Relaxed structures from a DFT study of interstitial Ti in Ta3N5 (Cmcm)

They can include metastable forms and reference structures, such as a clean host or a free molecule. Learned potentials proposed many of the starting structures, and made any amorphous part.

A periodic cell (N50Ta30Ti, charge +4), relaxed in r2SCAN:
81
Lattice="0 -10.2616 0 0 0 10.2984 -9.6807 -5.1308 0" pbc="T T T"
Ta -7.748 -11.672 0.602
Ta -3.871 -11.647 0.605
Ta -5.768 -6.554 0.583
Ta -1.95 -6.518 0.613
Ta -0.053 -1.419 0.574
N -5.818 -12.271 0.743
N -0.006 -7.147 0.744
N -3.869 -7.097 0.765
N -1.953 -1.958 0.769
N -7.743 -9.775 1.139
N -7.754 -6.851 1.069
N -3.873 -9.794 1.202
N -1.957 -4.663 1.2
N -9.393 -14.938 1.283
N -6.108 -4.673 1.278
Ta -5.797 -13.316 2.561
N -7.756 -12.637 2.565
Ta -7.779 -8.401 2.562
Ta -3.893 -8.292 2.565
Ta -0.036 -8.182 2.56
N -5.796 -7.638 2.57
N -1.947 -7.561 2.565
Ti -7.752 -5.368 2.597
Ta -1.953 -3.165 2.565
N -0.028 -2.553 2.572
N -3.885 -2.455 2.566
N -9.372 -14.945 3.847
N -6.131 -4.68 3.847
N -3.871 -9.794 3.933
N -1.947 -4.663 3.937
N -7.731 -9.774 3.998
N -7.755 -6.854 4.077
N -5.821 -12.282 4.389
N -0.006 -7.157 4.384
N -3.865 -7.095 4.366
N -1.959 -1.96 4.366
Ta -7.751 -11.676 4.531
Ta -3.877 -11.647 4.527
Ta -1.948 -6.519 4.524
Ta -5.763 -6.56 4.557
Ta -0.063 -1.425 4.564
Ta -7.753 -8.98 5.845
Ta -3.888 -8.924 5.765
Ta -0.007 -8.883 5.779
N -9.644 -8.253 5.848
Ta -5.817 -3.753 5.78
Ta -1.939 -3.797 5.77
N -7.751 -13.397 5.901
N -5.856 -8.25 5.852
N -1.949 -8.316 5.89
N -3.871 -3.189 5.892
N -5.728 -5.61 6.345
N -0.093 -0.482 6.346
N -7.769 -10.775 6.41
N -3.928 -10.765 6.373
N -1.902 -5.635 6.378
N -5.81 -13.042 7.713
Ta -7.744 -12.338 7.716
Ta -3.851 -12.301 7.718
N -0.009 -7.919 7.716
N -7.749 -7.816 7.717
N -3.903 -7.847 7.717
Ta -1.959 -7.171 7.717
Ta -5.798 -7.114 7.718
N -1.915 -2.715 7.716
Ta -0.006 -1.988 7.719
N -7.756 -10.776 9.023
N -3.92 -10.763 9.056
N -5.732 -5.609 9.085
N -1.901 -5.634 9.055
N -0.079 -0.481 9.087
N -7.75 -13.399 9.531
N -1.951 -8.319 9.546
N -3.87 -3.185 9.543
Ta -7.753 -8.979 9.58
N -9.645 -8.254 9.584
N -5.859 -8.251 9.582
Ta -3.89 -8.92 9.669
Ta -0.011 -8.882 9.657
Ta -5.819 -3.755 9.658
Ta -1.939 -3.794 9.663

A periodic cell (N50Ta30Ti, charge +2), relaxed in r2SCAN:
81
Lattice="0 -10.2616 0 0 0 10.2984 -9.6807 -5.1308 0" pbc="T T T"
Ta -5.767 -6.544 0.528
Ta -0.044 -1.415 0.546
Ta -7.74 -11.612 0.597
Ta -3.891 -11.635 0.626
Ta -1.919 -6.516 0.627
N -5.825 -12.245 0.749
N -9.67 -12.272 0.751
N -3.853 -7.099 0.765
N -7.74 -6.992 0.82
N -1.959 -1.957 0.769
N -7.735 -9.761 1.183
N -3.895 -9.778 1.218
N -6.067 -4.681 1.244
N -1.925 -4.654 1.212
N -9.358 -14.957 1.258
Ta -9.62 -13.356 2.564
Ta -5.889 -13.351 2.566
N -7.757 -12.54 2.567
Ta -7.774 -8.264 2.57
Ta -3.882 -8.228 2.565
N -1.922 -7.594 2.566
N -5.835 -7.466 2.569
Ti -7.674 -5.553 2.576
Ta -1.967 -3.117 2.565
N -3.901 -2.488 2.566
N -0.004 -2.402 2.572
N -9.365 -14.957 3.877
N -7.748 -9.766 3.949
N -3.893 -9.779 3.917
N -6.06 -4.683 3.887
N -1.917 -4.654 3.923
N -7.739 -6.987 4.316
N -9.67 -12.276 4.381
N -5.828 -12.248 4.387
N -3.851 -7.099 4.367
N -1.963 -1.958 4.365
Ta -7.744 -11.616 4.544
Ta -3.894 -11.635 4.51
Ta -1.919 -6.514 4.508
Ta -5.761 -6.539 4.609
Ta -0.051 -1.415 4.59
Ta -9.656 -14.019 5.767
Ta -7.742 -8.902 5.761
Ta -3.85 -8.916 5.762
Ta -5.816 -3.755 5.768
Ta -1.952 -3.792 5.764
N -7.739 -13.393 5.92
N -9.674 -8.265 5.881
N -5.806 -8.272 5.895
N -1.918 -8.312 5.885
N -3.877 -3.182 5.884
N -3.887 -10.763 6.363
N -7.748 -10.715 6.4
N -5.727 -5.594 6.389
N -1.913 -5.635 6.367
N -0.092 -0.471 6.372
N -9.671 -13.014 7.719
N -5.801 -12.99 7.713
Ta -7.728 -12.279 7.714
Ta -3.853 -12.292 7.718
N -3.857 -7.855 7.718
N -7.745 -7.778 7.716
Ta -1.93 -7.164 7.716
Ta -5.787 -7.147 7.717
N -1.934 -2.73 7.716
Ta -0.002 -2.01 7.717
N -7.756 -10.719 9.041
N -5.732 -5.595 9.045
N -3.881 -10.763 9.067
N -1.913 -5.634 9.065
N -0.094 -0.471 9.063
N -7.736 -13.388 9.511
N -5.807 -8.271 9.538
N -9.676 -8.265 9.552
N -1.92 -8.314 9.553
N -3.88 -3.179 9.551
Ta -9.658 -14.015 9.659
Ta -7.745 -8.904 9.662
Ta -3.852 -8.916 9.668
Ta -5.822 -3.756 9.67
Ta -1.955 -3.79 9.668

A periodic cell (N50Ta30Ti, charge +2, atomic moments summing to 1.7 μB), relaxed in r2SCAN:
81
Lattice="0 -10.2616 0 0 0 10.2984 -9.6807 -5.1308 0" pbc="T T T"
Ta -3.876 -11.651 0.613
Ta -7.749 -11.646 0.603
Ta -5.783 -6.543 0.578
Ta -1.945 -6.521 0.619
Ta -0.035 -1.412 0.576
N -5.823 -12.261 0.744
N -0.005 -7.134 0.747
N -3.867 -7.117 0.756
N -1.957 -1.972 0.765
N -7.751 -6.959 0.908
N -7.746 -9.778 1.174
N -3.868 -9.801 1.209
N -1.96 -4.667 1.206
N -9.444 -14.935 1.26
N -6.061 -4.673 1.255
Ta -5.834 -13.324 2.564
N -7.758 -12.58 2.566
Ta -7.764 -8.309 2.566
Ta -3.891 -8.283 2.566
Ta -0.004 -8.187 2.566
N -5.792 -7.63 2.568
N -1.941 -7.563 2.566
Ti -7.761 -5.321 2.578
Ta -1.952 -3.148 2.566
N -3.894 -2.463 2.566
N -0.027 -2.531 2.57
N -9.438 -14.936 3.876
N -3.865 -9.802 3.926
N -6.062 -4.676 3.877
N -1.955 -4.667 3.93
N -7.737 -9.78 3.961
N -7.752 -6.964 4.235
N -5.825 -12.265 4.388
N -3.867 -7.117 4.375
N -0.006 -7.136 4.384
N -1.96 -1.975 4.369
Ta -3.879 -11.652 4.522
Ta -7.752 -11.649 4.535
Ta -1.948 -6.521 4.519
Ta -5.783 -6.544 4.558
Ta -0.039 -1.416 4.559
Ta -7.752 -8.938 5.783
Ta -3.877 -8.922 5.763
Ta -0.003 -8.901 5.773
Ta -5.823 -3.767 5.771
Ta -1.948 -3.795 5.766
N -7.751 -13.404 5.911
N -9.671 -8.277 5.877
N -5.829 -8.276 5.882
N -1.938 -8.321 5.892
N -3.882 -3.194 5.892
N -3.913 -10.77 6.369
N -7.763 -10.742 6.399
N -5.743 -5.617 6.364
N -1.918 -5.638 6.374
N -0.083 -0.489 6.361
N -5.815 -13.017 7.715
Ta -7.743 -12.308 7.716
Ta -3.862 -12.3 7.717
N -3.88 -7.859 7.718
N -0.004 -7.894 7.716
N -7.749 -7.804 7.718
Ta -1.945 -7.171 7.717
Ta -5.799 -7.145 7.717
N -1.937 -2.724 7.717
Ta -0.003 -2.016 7.718
N -7.756 -10.744 9.035
N -3.905 -10.77 9.061
N -5.743 -5.616 9.07
N -1.915 -5.638 9.059
N -0.071 -0.488 9.072
N -7.752 -13.402 9.523
N -1.939 -8.322 9.544
N -3.882 -3.192 9.544
Ta -7.754 -8.94 9.64
N -9.671 -8.277 9.557
N -5.831 -8.276 9.556
Ta -3.88 -8.92 9.669
Ta -0.005 -8.896 9.658
Ta -5.824 -3.766 9.658
Ta -1.949 -3.794 9.666

A periodic cell (N50Ta30Ti), relaxed in r2SCAN:
81
Lattice="0 -10.2616 0 0 0 10.2984 -9.6807 -5.1308 0" pbc="T T T"
Ta -3.874 -11.653 0.632
Ta -7.738 -11.612 0.595
Ta -5.776 -6.525 0.584
Ta -1.927 -6.519 0.634
Ta -0.02 -1.395 0.584
N -9.669 -12.245 0.735
N -5.823 -12.24 0.732
N -3.851 -7.115 0.752
N -1.952 -1.962 0.771
N -7.737 -6.952 0.885
N -7.729 -9.755 1.166
N -3.846 -9.797 1.212
N -1.961 -4.663 1.208
N -9.431 -14.924 1.258
N -6.039 -4.664 1.251
Ta -9.603 -13.313 2.566
Ta -5.9 -13.326 2.562
N -7.75 -12.469 2.557
Ta -7.756 -8.254 2.561
Ta -3.867 -8.274 2.57
N -5.764 -7.636 2.562
N -1.912 -7.548 2.565
Ti -7.774 -5.33 2.635
Ta -1.956 -3.138 2.572
N -0.03 -2.568 2.559
N -3.91 -2.461 2.563
N -9.438 -14.915 3.884
N -7.728 -9.77 3.926
N -3.85 -9.798 3.925
N -6.048 -4.663 3.887
N -1.97 -4.66 3.932
N -7.739 -6.963 4.258
N -9.668 -12.225 4.387
N -5.824 -12.235 4.394
N -3.851 -7.12 4.381
N -1.956 -1.962 4.36
Ta -3.88 -11.651 4.51
Ta -1.927 -6.516 4.5
Ta -7.74 -11.613 4.558
Ta -5.777 -6.529 4.563
Ta -0.027 -1.405 4.57
Ta -9.678 -14.044 5.747
Ta -7.741 -8.893 5.708
Ta -3.861 -8.914 5.765
Ta -5.812 -3.774 5.755
Ta -1.942 -3.789 5.774
N -7.744 -13.402 5.91
N -9.674 -8.288 5.896
N -5.805 -8.287 5.901
N -1.918 -8.319 5.885
N -3.879 -3.19 5.885
N -3.897 -10.766 6.37
N -7.745 -10.701 6.396
N -5.754 -5.616 6.383
N -1.905 -5.632 6.374
N -0.042 -0.489 6.386
N -9.672 -13 7.718
N -5.805 -12.995 7.715
Ta -7.735 -12.285 7.703
Ta -3.863 -12.287 7.72
N -3.852 -7.859 7.721
N -7.739 -7.783 7.723
Ta -9.668 -7.159 7.718
Ta -5.794 -7.156 7.716
Ta -1.92 -7.159 7.72
N -1.945 -2.728 7.72
N -7.75 -10.718 9.021
N -3.896 -10.765 9.065
N -5.744 -5.614 9.064
N -1.906 -5.631 9.059
N -0.061 -0.488 9.068
N -7.741 -13.39 9.509
N -1.92 -8.319 9.547
Ta -7.743 -8.918 9.649
N -9.672 -8.28 9.558
N -5.81 -8.282 9.551
N -3.878 -3.187 9.553
Ta -9.671 -14.028 9.662
Ta -3.867 -8.912 9.671
Ta -5.816 -3.765 9.664
Ta -1.943 -3.786 9.67

A periodic cell (N50Ta30Ti, charge +1, atomic moments summing to 0.8 μB), relaxed in r2SCAN:
81
Lattice="0 -10.2616 0 0 0 10.2984 -9.6807 -5.1308 0" pbc="T T T"
Ta -7.739 -11.609 0.599
Ta -3.88 -11.645 0.627
Ta -5.775 -6.534 0.564
Ta -1.926 -6.517 0.629
Ta -0.028 -1.407 0.568
N -9.67 -12.259 0.741
N -5.824 -12.24 0.74
N -3.851 -7.113 0.754
N -1.953 -1.961 0.767
N -7.739 -6.967 0.87
N -7.729 -9.756 1.177
N -3.865 -9.791 1.214
N -6.041 -4.668 1.246
N -1.948 -4.66 1.208
N -9.412 -14.936 1.256
Ta -9.622 -13.324 2.566
Ta -5.894 -13.328 2.563
N -7.759 -12.491 2.563
Ta -7.77 -8.251 2.57
Ta -3.877 -8.259 2.566
N -5.783 -7.58 2.569
N -1.915 -7.558 2.565
Ti -7.727 -5.375 2.593
Ta -1.963 -3.134 2.567
N -3.904 -2.466 2.566
N -0.029 -2.509 2.571
N -9.414 -14.936 3.878
N -7.741 -9.767 3.944
N -3.867 -9.791 3.922
N -6.033 -4.67 3.885
N -1.947 -4.66 3.929
N -7.739 -6.968 4.275
N -9.671 -12.261 4.39
N -5.827 -12.242 4.392
N -3.849 -7.112 4.378
N -1.959 -1.961 4.367
Ta -7.743 -11.615 4.547
Ta -3.885 -11.646 4.51
Ta -1.929 -6.517 4.507
Ta -5.771 -6.532 4.577
Ta -0.036 -1.409 4.568
Ta -7.741 -8.907 5.747
Ta -9.666 -14.027 5.767
Ta -3.858 -8.916 5.763
Ta -5.811 -3.768 5.761
Ta -1.945 -3.79 5.767
N -7.738 -13.4 5.917
N -9.671 -8.272 5.881
N -5.808 -8.279 5.892
N -1.92 -8.317 5.889
N -3.876 -3.187 5.886
N -3.894 -10.765 6.366
N -7.746 -10.713 6.401
N -5.748 -5.609 6.384
N -1.906 -5.633 6.371
N -0.07 -0.483 6.369
N -9.671 -13.011 7.715
N -5.802 -12.992 7.714
Ta -7.728 -12.287 7.712
Ta -3.858 -12.291 7.718
N -3.857 -7.856 7.719
N -7.743 -7.784 7.718
Ta -5.792 -7.152 7.718
Ta -1.926 -7.162 7.717
Ta -9.674 -7.15 7.718
N -1.935 -2.726 7.717
N -7.755 -10.721 9.031
N -3.888 -10.765 9.065
N -5.745 -5.608 9.056
N -1.908 -5.633 9.059
N -0.065 -0.481 9.067
N -7.738 -13.39 9.512
N -5.811 -8.278 9.545
N -1.92 -8.317 9.546
N -3.876 -3.186 9.549
N -9.671 -8.272 9.554
Ta -9.664 -14.02 9.662
Ta -7.743 -8.917 9.659
Ta -3.862 -8.914 9.669
Ta -5.814 -3.764 9.668
Ta -1.946 -3.789 9.667

A periodic cell (N50Ta30Ti, charge +3, atomic moments summing to 0.9 μB), relaxed in r2SCAN:
81
Lattice="0 -10.2616 0 0 0 10.2984 -9.6807 -5.1308 0" pbc="T T T"
Ta -5.763 -6.547 0.548
Ta -7.74 -11.635 0.601
Ta -3.876 -11.639 0.614
Ta -1.926 -6.511 0.62
Ta -0.041 -1.414 0.553
N -9.672 -12.271 0.75
N -5.816 -12.26 0.748
N -3.855 -7.095 0.766
N -1.952 -1.958 0.769
N -7.742 -6.961 0.884
N -7.736 -9.764 1.174
N -3.883 -9.784 1.211
N -1.927 -4.654 1.21
N -9.365 -14.945 1.268
N -6.105 -4.677 1.261
Ta -9.661 -13.33 2.564
Ta -5.834 -13.329 2.566
N -7.748 -12.564 2.568
Ta -7.762 -8.318 2.567
Ta -3.882 -8.252 2.564
N -9.679 -7.571 2.57
N -1.929 -7.587 2.565
N -5.818 -7.533 2.568
Ti -7.727 -5.445 2.574
Ta -1.948 -3.129 2.567
N -3.885 -2.478 2.567
N -9.364 -14.948 3.866
N -3.881 -9.783 3.922
N -6.108 -4.68 3.87
N -1.917 -4.655 3.928
N -7.732 -9.767 3.964
N -7.743 -6.964 4.257
N -9.674 -12.276 4.381
N -5.817 -12.265 4.387
N -3.854 -7.095 4.364
N -1.956 -1.96 4.366
Ta -7.742 -11.64 4.535
Ta -3.878 -11.637 4.521
Ta -1.928 -6.512 4.517
Ta -5.762 -6.546 4.587
Ta -0.045 -1.415 4.581
Ta -9.665 -14.012 5.777
Ta -7.743 -8.92 5.793
Ta -3.859 -8.918 5.763
Ta -1.945 -3.788 5.766
Ta -5.818 -3.747 5.775
N -7.741 -13.385 5.915
N -9.663 -8.258 5.876
N -5.816 -8.257 5.881
N -1.926 -8.31 5.887
N -3.873 -3.181 5.889
N -3.897 -10.761 6.368
N -7.753 -10.728 6.398
N -5.708 -5.596 6.367
N -1.913 -5.632 6.369
N -0.096 -0.47 6.362
N -9.673 -13.022 7.718
N -5.805 -13.009 7.714
Ta -7.731 -12.289 7.716
Ta -3.848 -12.294 7.718
N -7.74 -7.784 7.718
N -3.869 -7.85 7.716
Ta -1.94 -7.163 7.716
Ta -5.782 -7.126 7.716
N -1.926 -2.719 7.717
Ta -0.002 -1.997 7.718
N -7.749 -10.729 9.038
N -3.892 -10.76 9.064
N -5.713 -5.595 9.064
N -1.907 -5.632 9.061
N -0.09 -0.469 9.07
N -7.74 -13.384 9.519
N -1.927 -8.311 9.55
N -3.874 -3.179 9.546
Ta -7.745 -8.921 9.634
N -9.665 -8.258 9.558
N -5.82 -8.257 9.553
Ta -9.668 -14.009 9.653
Ta -3.861 -8.913 9.668
Ta -1.947 -3.789 9.666
Ta -5.821 -3.748 9.66

A periodic cell (N50Ta30Ti, charge +4), relaxed in r2SCAN:
81
Lattice="0 -10.2616 0 0 0 10.2984 -9.6807 -5.1308 0" pbc="T T T"
Ta -3.845 -11.679 0.633
Ta -7.723 -11.627 0.612
Ta -9.667 -6.548 0.634
Ta -5.792 -6.498 0.604
N -5.798 -12.238 0.723
N -3.819 -7.179 0.684
N -0.022 -7.177 0.684
N -7.724 -7.104 0.721
Ta -1.918 -6.455 0.68
N -1.92 -2.035 0.749
N -9.572 -14.948 1.192
N -7.77 -9.787 1.213
N -3.96 -9.819 1.192
N -5.749 -4.659 1.214
N -1.915 -4.66 1.242
N -7.753 -12.703 2.55
N -5.775 -7.572 2.549
Ta -9.666 -13.433 2.571
Ta -7.711 -8.253 2.556
Ta -3.875 -8.305 2.571
N -1.924 -7.616 2.553
N -9.664 -7.512 2.551
Ta -5.822 -3.122 2.559
Ta -1.928 -3.103 2.562
N -3.861 -2.388 2.553
N -9.582 -14.939 3.929
N -7.754 -9.785 3.895
N -3.936 -9.811 3.928
N -5.762 -4.655 3.899
N -1.906 -4.666 3.869
N -5.797 -12.232 4.375
N -3.832 -7.164 4.402
N -0.014 -7.162 4.406
N -7.729 -7.106 4.378
N -1.922 -2.021 4.364
Ta -3.852 -11.665 4.501
Ta -7.731 -11.628 4.506
Ta -9.669 -6.531 4.499
Ta -5.79 -6.5 4.507
Ta -1.92 -6.473 4.459
Ta -9.633 -14.003 5.729
Ta -7.714 -8.905 5.743
Ta -3.888 -8.875 5.729
Ta -5.805 -3.775 5.742
Ta -1.921 -3.75 5.731
N -7.719 -13.452 5.903
N -9.662 -8.275 5.885
N -5.799 -8.318 5.906
N -3.855 -3.15 5.879
N -1.919 -8.471 6.099
N -7.729 -10.757 6.339
N -5.801 -5.625 6.341
N -1.938 -5.63 6.291
N -3.559 -10.745 6.42
N -0.285 -0.48 6.421
N -5.789 -12.955 7.704
N -9.653 -12.911 7.711
Ta -7.723 -12.265 7.7
N -7.726 -7.843 7.703
N -3.866 -7.799 7.712
Ta -9.642 -7.241 7.686
Ta -5.778 -7.135 7.699
Ta -1.906 -7.036 7.69
N -1.918 -2.792 7.701
Ta -3.87 -2.107 7.687
Ti -1.917 -10.077 7.854
N -3.501 -10.749 9.001
N -0.343 -0.483 8.998
N -7.735 -10.763 9.07
N -1.925 -5.651 9.124
N -5.788 -5.631 9.068
N -1.919 -8.564 9.231
N -7.709 -13.469 9.501
N -9.669 -8.265 9.52
N -5.81 -8.335 9.5
N -3.85 -3.138 9.524
Ta -9.598 -13.986 9.724
Ta -7.735 -8.907 9.656
Ta -3.924 -8.858 9.72
Ta -5.787 -3.777 9.664
Ta -1.921 -3.753 9.663

A periodic cell (N100Ta60Ti, charge +4), relaxed in r2SCAN:
161
Lattice="5.8084 -5.1308 10.2984 5.8084 -5.1308 -10.2984 13.553 5.1308 0" pbc="T T T"
Ta 15.474 -1.361 -9.661
N 13.547 -1.969 -9.543
N 6.096 -4.649 -9.005
N 9.391 -4.649 -9.007
Ti 7.747 -5.329 -7.698
Ta 13.564 -3.114 -7.725
Ta 9.697 -3.021 -7.728
N 11.626 -2.432 -7.724
N 15.477 -2.42 -7.724
N 6.115 -4.653 -6.443
N 9.372 -4.652 -6.442
N 13.568 -4.644 -6.377
N 15.471 0.495 -6.377
N 7.749 -6.818 -6.225
N 9.679 -1.987 -5.906
N 13.545 -1.969 -5.905
N 17.41 -1.939 -5.932
Ta 7.741 -1.355 -5.751
Ta 11.631 -1.359 -5.762
Ta 15.471 -1.36 -5.786
Ta 9.741 -6.53 -5.735
Ta 19.307 -1.4 -5.732
Ta 13.55 -3.766 -4.537
Ta 17.433 -3.774 -4.531
Ta 5.82 -3.73 -4.508
Ta 9.666 -3.729 -4.503
N 19.411 -3.102 -4.458
Ta 15.488 1.367 -4.541
N 3.872 -3.16 -4.395
N 11.609 -3.167 -4.406
N 15.504 -3.174 -4.411
N 7.738 -3.137 -4.372
N 13.554 1.989 -4.376
N 19.258 -0.464 -3.953
N 9.786 -5.594 -3.947
N 13.568 -5.614 -3.926
N 7.749 -0.473 -3.918
N 11.612 -0.479 -3.926
N 15.48 -0.486 -3.936
N 11.604 -7.851 -2.567
Ta 9.68 -7.118 -2.557
Ta 13.556 -7.137 -2.587
N 5.796 -2.722 -2.583
N 9.676 -2.717 -2.595
N 13.558 -2.702 -2.593
N 17.447 -2.713 -2.599
N 21.301 -2.679 -2.573
Ta 3.87 -1.989 -2.59
Ta 7.746 -2.006 -2.561
Ta 11.634 -2.017 -2.584
Ta 15.5 -2.042 -2.626
Ta 19.358 -1.991 -2.564
N 15.493 2.45 -2.576
Ta 13.549 3.138 -2.582
N 11.638 2.418 -2.549
N 15.502 -0.494 -1.279
N 9.663 -5.608 -1.232
N 13.559 -5.603 -1.231
N 17.421 -5.61 -1.224
N 21.291 -5.617 -1.213
N 3.97 -0.464 -1.202
N 7.759 -0.483 -1.223
N 11.656 -0.478 -1.236
N 19.347 -0.465 -1.242
N 9.681 -8.29 -0.754
N 13.547 -8.269 -0.775
N 7.739 -3.161 -0.759
N 11.621 -3.155 -0.774
N 15.496 -3.12 -0.768
N 19.362 -3.143 -0.773
N 3.839 -3.097 -0.698
Ta 15.498 1.297 -0.718
N 9.696 1.957 -0.737
N 13.603 2.028 -0.692
Ta 11.628 -8.862 -0.639
Ta 5.816 -3.756 -0.615
Ta 9.683 -3.753 -0.612
Ta 13.554 -3.752 -0.627
Ta 17.432 -3.756 -0.623
Ta 21.296 -3.764 -0.609
Ta 7.742 1.366 -0.613
Ta 11.627 1.359 -0.618
Ta 9.653 -6.494 0.613
Ta 13.551 -6.484 0.601
Ta 17.442 -6.488 0.612
Ta 3.928 -1.394 0.592
Ta 7.773 -1.361 0.631
Ta 11.627 -1.376 0.614
Ta 15.493 -1.4 0.609
Ta 19.356 -1.368 0.615
Ta 13.504 3.737 0.588
N 11.607 -7.113 0.756
N 15.489 -7.11 0.757
N 9.698 -1.982 0.753
N 13.562 -1.972 0.754
N 17.426 -1.969 0.754
N 21.288 -1.966 0.756
N 5.833 -1.941 0.778
N 11.604 3.191 0.784
N 1.94 -1.686 1.082
N 15.498 0.51 1.143
N 5.82 -4.643 1.21
N 9.684 -4.649 1.22
N 13.558 -4.643 1.222
N 17.424 -4.638 1.222
N 21.28 -4.636 1.228
N 7.758 0.486 1.227
N 11.608 0.48 1.214
Ta 11.596 -8.154 2.57
N 9.659 -7.561 2.574
N 13.548 -7.529 2.573
Ta 5.827 -3.136 2.574
Ta 9.689 -3.116 2.575
Ta 13.549 -3.111 2.575
Ta 17.425 -3.11 2.575
Ta 21.273 -3.105 2.574
N 3.908 -2.506 2.576
N 7.771 -2.419 2.575
N 11.629 -2.422 2.574
N 15.492 -2.387 2.575
N 19.351 -2.406 2.575
Ta 15.485 1.885 2.571
Ta 11.607 1.986 2.574
N 13.533 2.6 2.577
N 9.687 -4.65 3.929
N 5.822 -4.642 3.941
N 13.559 -4.644 3.927
N 17.423 -4.639 3.927
N 11.607 0.479 3.936
N 15.5 0.511 4.006
N 11.607 -7.119 4.392
N 9.698 -1.983 4.397
N 13.562 -1.972 4.394
N 17.426 -1.969 4.395
N 21.288 -1.966 4.393
N 5.835 -1.939 4.371
Ta 9.654 -6.495 4.536
Ta 7.774 -1.361 4.519
Ta 11.626 -1.376 4.536
Ta 15.493 -1.399 4.54
Ta 19.356 -1.368 4.535
Ta 5.819 -3.757 5.767
Ta 9.685 -3.754 5.762
Ta 13.555 -3.753 5.775
Ta 17.433 -3.756 5.771
N 3.839 -3.096 5.847
N 7.741 -3.162 5.908
N 11.622 -3.155 5.923
N 15.497 -3.12 5.917
Ta 15.498 1.297 5.865
N 9.664 -5.609 6.381
N 11.655 -0.478 6.386
N 15.5 -0.493 6.429
N 19.346 -0.465 6.392
N 9.677 -2.716 7.743
N 13.558 -2.703 7.742
Ta 11.633 -2.019 7.734
Ta 15.499 -2.042 7.776
N 19.267 -0.464 9.103
N 11.608 -3.166 9.556
Ta 9.666 -3.732 9.656
